Relaxed structures: La3Ag2Al4

The outermost plane of Al on both faces of a (001) film of La3Ag2Al4 was replaced by Mg, Zn or In. The film has 9 atoms in its cell. They relaxed, at the in-plane lattice that an earlier step gave it.

A (001) film of La3Ag2Al4, about 8 Å thick (on the ordered crystal's own axes), relaxed in PBEsol (VASP):
9
Lattice="6.0474 0.0008 0 -1.8124 4.3161 0 0 0 18.8164" pbc="T T F"
La 4.893 2.054 6.608
Al 2.063 3.405 6.593
Ag 1.866 0.783 7.252
Al 3.915 4.183 8.776
La 1.004 2.96 9.408
Al 4.141 1.739 10.041
Ag 1.955 0.821 11.564
Al -0.055 2.516 12.223
La 3.163 3.867 12.209

A (001) film of La3Ag2Al4, about 8 Å thick (on the ordered crystal's own axes), with Mg for the outermost Al, relaxed in PBEsol (VASP):
9
Lattice="6.0474 0.0008 0 -1.8124 4.3161 0 0 0 18.6398" pbc="T T F"
Mg 1.927 3.348 6.199
La 4.863 2.042 6.667
Ag 1.784 0.749 7.183
Al 3.965 4.204 8.795
La 1.004 2.96 9.32
Al 4.091 1.718 9.845
Ag 2.037 0.855 11.457
La 3.193 3.879 11.972
Mg 0.082 2.573 12.44

A (001) film of La3Ag2Al4, about 8 Å thick (on the ordered crystal's own axes), with Zn for the outermost Al, relaxed in PBEsol (VASP):
9
Lattice="6.0474 0.0008 0 -1.8124 4.3161 0 0 0 18.6398" pbc="T T F"
La 4.887 2.052 6.592
Zn 2.079 3.411 6.622
Ag 1.859 0.78 7.213
Al 3.965 4.203 8.77
La 1.004 2.96 9.32
Al 4.091 1.718 9.869
Ag 1.962 0.824 11.427
Zn -0.07 2.509 12.018
La 3.169 3.869 12.048

A (001) film of La3Ag2Al4, about 8 Å thick (on the ordered crystal's own axes), with In for the outermost Al, relaxed in PBEsol (VASP):
9
Lattice="6.0474 0.0008 0 -1.8124 4.3161 0 0 0 18.6398" pbc="T T F"
In 2.043 3.397 6.307
La 4.9 2.057 6.497
Ag 1.759 0.739 7.194
Al 3.922 4.185 8.719
La 1.004 2.96 9.32
Al 4.134 1.736 9.921
Ag 2.062 0.866 11.446
La 3.156 3.864 12.142
In -0.035 2.524 12.333
